Relaxed structures: SrBiVO5

One point defect at a time was put into SrBiVO5: O vacancy (site 4 of 5); V vacancy. The perfect cell has 32 atoms. Its lattice was held, and the atoms relaxed.

A neutral O vacancy (site 4 of 5) in SrBiVO5 (P-1), 32-atom cell, relaxed in HSE06:
31
Lattice="-3.1722 2.518 -6.2876 4.86 6.8216 0.0896 3.7027 -4.7309 -6.3156" pbc="T T T"
Sr 5.561 4.489 -10.538
O 2.865 -0.976 -10.279
O 4.404 2.18 -10.182
V 3.296 -1.389 -8.674
O 3.7 4.804 -8.653
V 2.252 5.64 -8.648
Sr 2.764 2.444 -8.283
O 2.085 -2.503 -8.206
O 1.062 4.526 -8.168
O 3.377 -0.007 -7.662
O 2.339 7.014 -7.652
Bi -0.351 0.844 -7.03
O -1.522 2.536 -6.558
Bi 5.435 0.543 -6.489
O 4.339 2.307 -6.383
O 1.145 2.339 -6.258
Bi -0.003 4.078 -6.068
O 6.96 2.082 -6.03
Bi 5.867 3.869 -5.922
O 1.951 4.613 -4.849
O 2.896 -2.47 -4.637
O 3.323 7.031 -4.259
Sr 2.727 2.265 -4.235
O 4.344 -0.049 -4.059
O 4.927 3.571 -3.94
O 1.663 -0.083 -3.789
V 2.096 5.988 -3.831
V 3.016 -1.022 -3.75
O 1.024 2.495 -2.328
O 2.493 5.541 -2.191
Sr -0.147 0.063 -2.046

A neutral O vacancy (site 4 of 5) in SrBiVO5 (P-1), 32-atom cell, relaxed in PBEsol:
31
Lattice="-3.089 2.4534 -6.2009 4.8462 6.7941 0.0904 3.6543 -4.686 -6.2834" pbc="T T T"
Sr 5.594 4.451 -10.439
O 2.873 -0.913 -10.174
O 4.364 2.173 -10.157
V 3.288 -1.375 -8.572
O 3.773 4.755 -8.537
V 2.303 5.59 -8.527
O 2.053 -2.515 -8.157
Sr 2.792 2.403 -8.207
O 1.103 4.425 -8.116
O 3.341 -0.016 -7.511
O 2.353 6.922 -7.457
Bi -0.278 0.761 -6.919
O -1.482 2.47 -6.455
Bi 5.43 0.519 -6.38
O 4.303 2.298 -6.29
O 1.205 2.28 -6.193
O 6.944 2.088 -6.005
Bi 0.03 4.038 -6.042
Bi 5.819 3.889 -5.922
O 2.003 4.562 -4.869
O 2.886 -2.441 -4.674
Sr 2.743 2.257 -4.185
O 3.369 6.991 -4.21
O 4.318 -0.005 -4.079
O 4.9 3.661 -3.887
V 2.996 -1.011 -3.752
O 1.628 -0.079 -3.788
V 2.121 5.928 -3.815
O 1.076 2.452 -2.251
O 2.485 5.457 -2.174
Sr -0.153 0.029 -2.027

A neutral O vacancy (site 4 of 5) in SrBiVO5 (P-1), 32-atom cell, relaxed in r2SCAN:
31
Lattice="-3.1258 2.4937 -6.2415 4.867 6.8249 0.0772 3.6526 -4.6828 -6.2703" pbc="T T T"
Sr 5.578 4.52 -10.474
O 2.871 -0.895 -10.18
O 4.364 2.216 -10.195
V 3.269 -1.351 -8.571
O 3.747 4.819 -8.57
V 2.276 5.65 -8.558
O 2.034 -2.489 -8.159
Sr 2.781 2.446 -8.239
O 1.077 4.492 -8.141
O 3.315 0.013 -7.52
O 2.332 6.988 -7.5
Bi -0.3 0.811 -6.958
O -1.498 2.513 -6.5
Bi 5.438 0.559 -6.406
O 4.315 2.329 -6.313
O 1.17 2.332 -6.22
Bi 0.004 4.085 -6.061
O 6.938 2.13 -6.008
Bi 5.821 3.927 -5.918
O 2.009 4.607 -4.907
O 2.897 -2.434 -4.68
Sr 2.733 2.282 -4.198
O 3.371 7.036 -4.244
O 4.328 0.008 -4.07
O 4.919 3.674 -3.885
V 2.123 5.974 -3.858
V 3.004 -1 -3.76
O 1.632 -0.073 -3.804
O 1.062 2.479 -2.251
O 2.471 5.503 -2.209
Sr -0.157 0.039 -2.038

A neutral V vacancy in SrBiVO5 (P-1), 32-atom cell, spin-polarized, relaxed in HSE06:
31
Lattice="-3.1722 2.518 -6.2876 4.86 6.8216 0.0896 3.7027 -4.7309 -6.3156" pbc="T T T"
Sr 5.463 4.613 -10.418
O 2.866 -0.915 -10.232
O 4.455 2.213 -10.221
O 0.344 0.923 -8.835
V 3.276 -1.462 -8.664
O 3.655 4.836 -8.658
Sr 2.535 2.354 -8.555
V 2.225 5.687 -8.632
O 1.99 -2.535 -8.238
O 1.018 4.587 -8.133
O 3.391 -0.161 -7.593
O 2.355 7.033 -7.577
O 4.238 2.416 -6.583
Bi -0.567 0.764 -6.492
O -1.631 2.537 -6.453
Bi 5.274 0.561 -6.185
O 1.017 2.277 -6.088
Bi 5.636 3.902 -6.088
O 6.894 2.268 -5.963
Bi -0.011 4.093 -6.035
O 1.993 4.686 -5
O 2.955 -2.203 -4.585
O 3.445 7.157 -4.356
O 4.507 0.612 -4.332
Sr 2.808 2.348 -4.216
O 4.941 3.718 -3.906
V 2.158 6.028 -3.94
O 2.703 -1.402 -3.597
O 0.936 2.286 -2.414
O 2.568 5.505 -2.428
Sr 4.578 6.843 -1.777

A neutral V vacancy in SrBiVO5 (P-1), 32-atom cell, spin-polarized, relaxed in PBEsol:
31
Lattice="-3.089 2.4534 -6.2009 4.8462 6.7941 0.0904 3.6543 -4.686 -6.2834" pbc="T T T"
Sr 5.487 4.585 -10.325
O 4.425 2.213 -10.18
O 2.871 -0.864 -10.145
O 0.377 0.83 -8.74
V 3.28 -1.437 -8.58
O 3.733 4.78 -8.522
V 2.279 5.621 -8.511
Sr 2.561 2.29 -8.448
O 1.977 -2.521 -8.18
O 1.057 4.491 -8.06
O 3.384 -0.136 -7.481
O 2.372 6.954 -7.418
O 4.2 2.404 -6.518
Bi -0.498 0.712 -6.415
O -1.588 2.497 -6.372
Bi 5.288 0.549 -6.125
Bi 5.596 3.926 -6.07
O 1.081 2.231 -6.047
Bi 0.019 4.066 -6.011
O 6.877 2.275 -5.94
O 2.051 4.643 -5.003
O 2.881 -2.193 -4.619
O 4.477 0.593 -4.267
O 3.501 7.11 -4.254
Sr 2.821 2.335 -4.185
O 4.917 3.751 -3.866
V 2.186 5.972 -3.907
O 2.64 -1.384 -3.6
O 0.997 2.252 -2.358
O 2.554 5.422 -2.374
Sr 4.561 6.803 -1.78

A neutral V vacancy in SrBiVO5 (P-1), 32-atom cell, spin-polarized, relaxed in r2SCAN:
31
Lattice="-3.1258 2.4937 -6.2415 4.867 6.8249 0.0772 3.6526 -4.6828 -6.2703" pbc="T T T"
Sr 5.469 4.659 -10.359
O 4.424 2.257 -10.218
O 2.87 -0.84 -10.142
O 0.334 0.901 -8.787
V 3.257 -1.416 -8.572
O 3.707 4.835 -8.551
Sr 2.546 2.328 -8.478
V 2.256 5.679 -8.541
O 1.953 -2.504 -8.185
O 1.03 4.555 -8.089
O 3.347 -0.115 -7.475
O 2.357 7.011 -7.45
O 4.212 2.429 -6.535
Bi -0.515 0.751 -6.441
O -1.601 2.529 -6.41
Bi 5.287 0.576 -6.132
O 1.051 2.284 -6.066
Bi 5.592 3.954 -6.078
Bi -0.004 4.11 -6.034
O 6.871 2.315 -5.943
O 2.056 4.693 -5.058
O 2.905 -2.156 -4.631
O 4.493 0.626 -4.279
O 3.504 7.163 -4.304
Sr 2.808 2.372 -4.185
V 2.19 6.018 -3.961
O 4.943 3.773 -3.859
O 2.636 -1.366 -3.609
O 0.981 2.277 -2.351
O 2.556 5.453 -2.436
Sr 4.586 6.827 -1.808
